Computed properties of Mn2NiAuPb2 (R3m)

Mn2NiAuPb2 was derived from Mn2NiAuSb2 (R3m; itself made from NiMnSb by substitution) by replacing Sb by Pb.

Structure relaxed by PBE in the program VASP. Also run on that structure: LAK (VASP). Relaxed separately: the machine-learned potential PET-OMat-S.

Computing times, on virtual CPUs of a shared server
Method | k-points | One run
PBE (VASP) | 10×10×10 | 3.1 min on 8 CPUs
LAK (VASP) | 10×10×10 | 12 min on 12 CPUs
PET-OMat-S | n/a | under 1 s on 1 CPU
One run is the wall time to compute the 6-atom cell from scratch, at fixed geometry with those k-points, plus any analysis of its bands, orbitals and charges, which differs between methods.

The density of states is a broadened average over interpolated bands, and can be 20% or more from the value at the Fermi level itself. The formation energy's elemental references include antiferromagnetic fcc Mn. Bulk Mn2NiAuPb2 was computed with parallel spins. At its relaxed geometry under PBE, one antiparallel start ends about 100 meV per magnetic atom higher, and no other order was tried.

The crystal is trigonal (R3m). Its primitive cell in extended XYZ format, in Å:
6
Lattice="-2.2091 3.8263 0 -2.2091 -3.8263 0 2.2091 -1.2754 7.3952" pbc="T T T"
Mn 0 -2.551 6.276
Mn 0 0 2.929
Ni 0 -2.551 3.754
Pb -2.209 -1.275 4.446
Pb -2.209 1.275 1.158
Au -2.209 -1.275 7.32

At 0 K, PET-OMat-S finds no imaginary vibration in a supercell of 24 atoms. In PBE it is unstable against its elements.

Property | PBE | PET-OMat-S | LAK
Formation energy (eV/atom) | 0.169 | 0.160 | n/a
Spin moment per atom (μB) | 1.32 | n/a | 1.35
Volume per atom (Å³) | 20.84 | 20.65 | n/a
Bulk modulus (GPa) | n/a | 74 | n/a
Density of states at E_F (states/eV per atom) | 0.49 | n/a | 0.40

It has no band gap in PBE.